Computed properties of InSnS3 (P-31m)

InSnS3 was modelled from InGeS3 (P-31m) by replacing Ge by Sn.

How was it computed?
Our DFT code relaxed the cell in r2SCAN+D3(BJ), with our DFT code's soft PAW datasets, plane waves to 500 eV, Gaussian smearing of 0.1 eV. That geometry also served for G0W0@HSE06 (VASP). A copy was also relaxed with rVV10 (our DFT code).

Computing times, on virtual CPUs of a shared Intel Xeon server
Method | k-points | One run
r2SCAN+D3(BJ) (our DFT code) | 6×6×5 | 98 s on 1 CPU
rVV10 (our DFT code) | 6×6×5 | 57 s on 1 CPU
r2SCAN+rVV10 (our DFT code) | 6×6×5 | 54 s on 1 CPU
DD-RSH-CAM (VASP) | 4×4×3 | not given
HSE06+D3(BJ) (our DFT code) | 6×6×5 | 84 s on 6 CPUs
G0W0@HSE06 (VASP) | 3×3×2 | not given
evGW@r2SCAN (VASP) | 3×3×2 | not given
One run is the wall time to compute the 10-atom cell from scratch, at fixed geometry with those k-points, plus any analysis of its bands, orbitals and charges, which differs between methods. One run of DD-RSH-CAM (VASP) leaves out the run for its permittivity.

The G0W0@HSE06 gap is rough, as its basis and k-mesh aren't fully converged. The formation energy's elemental references include the S8 molecule.

Where are the atoms?
The crystal is trigonal (P-31m). Its primitive cell in POSCAR format:
InSnS3
1.0
6.4975 0 0
-3.2488 5.627 0
0 0 6.7161
S Sn In
6 2 2
Direct
0.3681 0 0.2543
0.6319 0 0.7457
0 0.3681 0.2543
0 0.6319 0.7457
0.6319 0.6319 0.2543
0.3681 0.3681 0.7457
0 0 0.198
0 0 0.802
0.3333 0.6667 0
0.6667 0.3333 0

What does the calculation predict?
Property | Method and value
Band gap (eV) | r2SCAN+D3(BJ) gives 0.61, G0W0@HSE06 gives 1.39, rVV10 gives 0.00
Formation energy (eV/atom) | r2SCAN+D3(BJ) gives −0.565, rVV10 gives −0.460
Volume per atom (Å³) | r2SCAN+D3(BJ) gives 24.56, rVV10 gives 25.38
Bulk modulus (GPa) | rVV10 gives 32

In r2SCAN+D3(BJ) the gap is indirect; the valence edge is mainly S p; the conduction edge is mainly S p, In s and Sn s. evGW@r2SCAN tends to overestimate gaps. The self-consistent evGW@r2SCAN in the program VASP gives a band gap of 1.38 eV. BEEF-vdW in the program VASP disagrees on the volume per atom, giving 27.19 Å³.

What is known of its stability?
At 0 K, r2SCAN+D3(BJ) finds no imaginary vibration at the zone centre.